Crystal record: HfZrV2Re2 (Pmma)

This crystal was derived from HfVRe (Imma; itself made from HfW2 by substitution) by making a 2 + 2 superlattice of Hf and Zr (001) planes.

Structure relaxed by PBEsol in the program VASP. Relaxed separately: the machine-learned potential PET-OMAD-S.

Computing times, on virtual CPUs of a shared server
Method | k-points | One run
PBEsol (VASP) | 6×6×4 | 2.7 min on 6 CPUs
PET-OMAD-S | n/a | under 1 s on 1 CPU
One run is the wall time to compute the 12-atom cell from scratch, at fixed geometry with those k-points, plus any analysis of its bands, orbitals and charges, which differs between methods.

The density of states is a broadened average over interpolated bands, and can be 20% or more from the value at the Fermi level itself.

The crystal is orthorhombic (Pmma). Its primitive cell in POSCAR format:
HfZrV2Re2
1.0
5.169 0 0
0 5.1989 0
0 0 7.3037
V Zr Hf Re
4 2 2 4
Direct
0.25 0.25 0.25
0.75 0.75 0.75
0.75 0.25 0.25
0.25 0.75 0.75
0 0.75 0.1253
0.5 0.75 0.3747
0.5 0.25 0.6258
0 0.25 0.8742
0.5 0.4991 0.9984
0 0.0009 0.5016
0.5 0.0009 0.9984
0 0.4991 0.5016

At 0 K, PET-OMAD-S finds no imaginary vibration in a supercell of 48 atoms.

Property | PBEsol | PET-OMAD-S
Formation energy (eV/atom) | −0.391 | −0.328
Volume per atom (Å³) | 16.36 | 16.43
Bulk modulus (GPa) | n/a | 181
Density of states within 0.4 eV of E_F (states/eV per atom) | 0.64 | n/a

It has no band gap in PBEsol.